Trigonal Sr2Cu2Al from first principles

The starting structure is a calculated one from the Alexandria database (agm005835163).

How was it computed?
The geometry is from r2SCAN (our DFT code, 500 eV cutoff) under symmetry constraints. Single-point runs followed with the hybrid HSE06 (our DFT code). Values from PBEsol (our DFT code) and the machine-learned potential PET-OMat-S follow a separate relaxation.

Computing times, on virtual CPUs of a shared AMD EPYC server
Method | k-points | One run
r2SCAN (our DFT code) | 11×11×11 | 87 s on 1 CPU
r2SCAN (VASP) | 11×11×11 | not given
PBEsol (our DFT code) | 11×11×11 | 66 s on 1 CPU
OFR2 (VASP) | 11×11×11 | not given
r2SCAN+SOC (our DFT code) | 11×11×11 | 2.4 min on 2 CPUs
HSE06 (our DFT code) | 9×9×9 | 34 s on 12 CPUs
HSEsol (our DFT code) | 9×9×9 | 30 s on 12 CPUs
PET-OMat-S | n/a | under 1 s on 1 CPU
One run is the wall time to compute the 5-atom cell from scratch, at fixed geometry with those k-points, plus any analysis of its bands, orbitals and charges, which differs between methods.

A machine-learned potential finds that this structure, once disturbed, distorts and gains at least 17 meV per atom. HSE06 tends to make a metal's bands too wide and its moments too large, so a GGA is often nearer to measurement. The density of states is a broadened average over interpolated bands, and can be 20% or more from the value at the Fermi level itself. The k-mesh alone can make changes of about 3% in the density of states, so its trend here is hardly resolved.

Where are the atoms?
The crystal is trigonal (R-3m). Its primitive cell in POSCAR format:
Sr2Cu2Al
1.0
2.134 -3.6962 0
2.134 3.6962 0
-2.134 1.2321 9.2763
Al Cu Sr
1 2 2
Direct
0 0 0
0.638 0.319 0.9571
0.362 0.681 0.0429
0.8515 0.4257 0.2772
0.1485 0.5743 0.7228

What does the calculation predict?
Property | Method and value
Formation energy (eV/atom) | r2SCAN gives −0.189, PBEsol gives −0.164, PET-OMat-S gives −0.187
Volume per atom (Å³) | r2SCAN gives 29.27, PBEsol gives 28.60, PET-OMat-S gives 29.40
Density of states at E_F (states/eV per atom) | r2SCAN gives 0.65, HSE06 gives 0.51, PBEsol gives 0.67
Highest phonon at Γ (cm⁻¹) | PBEsol gives 328, PET-OMat-S gives 318

It has no band gap in r2SCAN. It has none in HSE06 or HSEsol either.

What is known of its stability?
At 0 K, PBEsol finds it unstable against strain.